Relaxed structures: BaSrRu2O6

Biaxial strain was applied to BaSrRu2O6 in the (001) plane. Positive strain is tensile. The atoms and the rest of the lattice relaxed, so that the only stress is the imposed one.

BaSrRu2O6 (P4/mmm), -1.5% biaxial strain in the (001) plane, spin-polarized, relaxed in PBE (VASP):
{"group": "P4/mmm", "cell": {"a": 3.95, "c": 8.086}, "sites": [["Ba", "1c", 0.5, 0.5, 0], ["O", "1a", 0, 0, 0], ["O", "1b", 0, 0, 0.5], ["O", "4i", 0, 0.5, 0.2599], ["Ru", "2g", 0, 0, 0.2531], ["Sr", "1d", 0.5, 0.5, 0.5]]}

BaSrRu2O6 (P4/mmm), -3% biaxial strain in the (001) plane, spin-polarized, relaxed in PBE (VASP):
{"group": "P4/mmm", "cell": {"a": 3.89, "c": 8.246}, "sites": [["Ba", "1c", 0.5, 0.5, 0], ["O", "1a", 0, 0, 0], ["O", "1b", 0, 0, 0.5], ["O", "4i", 0, 0.5, 0.2589], ["Ru", "2g", 0, 0, 0.2532], ["Sr", "1d", 0.5, 0.5, 0.5]]}

BaSrRu2O6 (P4/mmm), -4.5% biaxial strain in the (001) plane, spin-polarized, relaxed in PBE (VASP):
{"group": "P4/mmm", "cell": {"a": 3.83, "c": 8.468}, "sites": [["Ba", "1c", 0.5, 0.5, 0], ["O", "1a", 0, 0, 0], ["O", "1b", 0, 0, 0.5], ["O", "4i", 0, 0.5, 0.2581], ["Ru", "2g", 0, 0, 0.2533], ["Sr", "1d", 0.5, 0.5, 0.5]]}

BaSrRu2O6 (P4/mmm), -4.5% biaxial strain in the (001) plane, other dimensions held, spin-polarized, relaxed in PBE (VASP):
{"group": "P4/mmm", "cell": {"a": 3.83, "c": 8.012}, "sites": [["Ba", "1c", 0.5, 0.5, 0], ["O", "1a", 0, 0, 0], ["O", "1b", 0, 0, 0.5], ["O", "4i", 0, 0.5, 0.2595], ["Ru", "2g", 0, 0, 0.2527], ["Sr", "1d", 0.5, 0.5, 0.5]]}
